Cs3K3Te2SSe3 (R3)

This crystal was modelled from CsRbTeSe (P3m1) by replacing Rb by K, then replacing 33.3% of the Te by S in an ordered pattern.

How was it computed?
Structure relaxed by r2SCAN in the program VASP. Relaxed separately: the hybrid HSE06 (VASP) and PBEsol (GPAW).

Computing times, on virtual CPUs of a shared AMD EPYC server
Method | k-points | One run
r2SCAN (VASP) | 3×3×3 | not given
r2SCAN (GPAW) | 3×3×3 | 6.5 min on 2 CPUs
PBEsol (GPAW) | 3×3×3 | 3.1 min on 2 CPUs
SCAN (GPAW) | 3×3×3 | 14 min on 4 CPUs
TASK (GPAW) | 3×3×3 | 7 min on 2 CPUs
DD-RSH-CAM (VASP) | 2×2×2 | not given
HSE06 (VASP) | 2×2×2 | not given
One run is the wall time to compute the 12-atom cell from scratch, at fixed geometry with those k-points, plus any analysis of its bands, orbitals and charges, which differs between methods. One run of DD-RSH-CAM (VASP) leaves out the run for its permittivity. Semilocal runs correct the energies, forces and stresses of HSE06 (VASP) for a coarse k-mesh, and a single run's time leaves them out.

Spin-orbit coupling is left out of the properties listed below, though the crystal holds Te. The formation energy's elemental references include the S8 molecule. The HSE06 k-mesh is coarse, which can put its gap about 0.05 eV off.

Where are the atoms?
The crystal is trigonal (R3). Its primitive cell in extended XYZ format, in Å:
12
Lattice="-5.4688 6.611 0 2.7344 6.611 4.7361 2.7344 6.611 -4.7361" pbc="T T T"
Se -2.734 8.524 1.579
Se 2.734 8.609 1.579
Se 0 8.455 -3.157
K -2.727 9.724 -1.464
K 2.83 9.724 -1.643
K -0.103 9.724 3.107
S -2.734 10.812 1.579
Te 2.734 11.2 1.579
Te 0 11.06 -3.157
Cs -2.716 13.152 4.547
Cs 0.154 6.541 0.111
Cs -0.173 13.152 0.078

What is known of its stability?
At 0 K, PBEsol finds no imaginary vibration at the zone centre. Its r2SCAN energy of mixing from CsKTeSe and CsKSSe in the P3m1 structure is +6 meV/atom.

What does the calculation predict?
Band gap (eV): r2SCAN gives 1.09, HSE06 gives 1.74, PBEsol gives 0.69
Formation energy (eV/atom): r2SCAN gives −1.087, HSE06 gives −1.016, PBEsol gives −0.897
Volume per atom (Å³): r2SCAN gives 42.81, HSE06 gives 43.23, PBEsol gives 40.30
Bulk modulus (GPa): r2SCAN gives 14, PBEsol gives 14

In r2SCAN the gap is indirect; the valence edge is mainly Se p and Te p; the conduction edge is mainly Se p and Te p. The hybrid DD-RSH-CAM in the program VASP disagrees on the band gap, giving 2.68 eV.